Relaxed structures: AlPO4

In strained AlPO4, one Al atom in 8 was replaced by Si, Ga or Pb. All runs used one cell of 48 atoms, in which the atoms and the lattice normal to the strained plane relaxed.

Si substituting for Al in AlPO4 (I-4), under -1% of biaxial strain in the (001) plane, 1 in 8, relaxed in PBEsol:
{"group": "I-4", "cell": {"a": 9.972, "c": 14.821}, "sites": [["Al", "2b", 0, 0, 0.5], ["Al", "4f", 0, 0.5, 0.003], ["Al", "8g", 0.2483, 0.2506, 0.2509], ["O", "8g", 0.0466, 0.1277, 0.9378], ["O", "8g", 0.0524, 0.1351, 0.4336], ["O", "8g", 0.0528, 0.6378, 0.9378], ["O", "8g", 0.0558, 0.6354, 0.4328], ["O", "8g", 0.1112, 0.3029, 0.3144], ["O", "8g", 0.1136, 0.8021, 0.8159], ["O", "8g", 0.1179, 0.8057, 0.3163], ["O", "8g", 0.1205, 0.297, 0.8234], ["P", "8g", 0.0015, 0.7503, 0.8769], ["P", "8g", 0.0024, 0.7511, 0.3744], ["Si", "2a", 0, 0, 0]]}

Ga substituting for Al in AlPO4 (I-4), under -1% of biaxial strain in the (001) plane, 1 in 8, relaxed in PBEsol:
{"group": "I-4", "cell": {"a": 9.972, "c": 14.866}, "sites": [["Al", "2b", 0, 0, 0.5], ["Al", "4f", 0, 0.5, 0.0008], ["Al", "8g", 0.2463, 0.7513, 0.7521], ["Ga", "2a", 0, 0, 0], ["O", "8g", 0.0482, 0.6363, 0.9349], ["O", "8g", 0.05, 0.6349, 0.4328], ["O", "8g", 0.052, 0.1338, 0.4331], ["O", "8g", 0.0664, 0.1363, 0.9313], ["O", "8g", 0.1118, 0.8044, 0.8185], ["O", "8g", 0.1135, 0.2986, 0.3135], ["O", "8g", 0.1164, 0.3067, 0.8139], ["O", "8g", 0.1185, 0.8026, 0.3173], ["P", "8g", 0.0006, 0.7513, 0.3741], ["P", "8g", 0.0052, 0.2505, 0.8748]]}

Pb substituting for Al in AlPO4 (I-4), under -1% of biaxial strain in the (001) plane, 1 in 8, spin-polarized, relaxed in PBEsol:
{"group": "I-4", "cell": {"a": 9.972, "c": 15.083}, "sites": [["Al", "2b", 0, 0, 0.5], ["Al", "4f", 0, 0.5, 0.0015], ["Al", "8g", 0.234, 0.7569, 0.758], ["O", "8g", 0.0358, 0.6358, 0.933], ["O", "8g", 0.041, 0.6336, 0.4302], ["O", "8g", 0.0472, 0.1317, 0.4309], ["O", "8g", 0.0972, 0.8087, 0.8226], ["O", "8g", 0.1055, 0.1522, 0.9192], ["O", "8g", 0.1079, 0.2859, 0.3069], ["O", "8g", 0.1187, 0.3257, 0.8028], ["O", "8g", 0.1295, 0.7981, 0.3211], ["P", "8g", 0.0036, 0.7536, 0.372], ["P", "8g", 0.0225, 0.2592, 0.8694], ["Pb", "2a", 0, 0, 0]]}
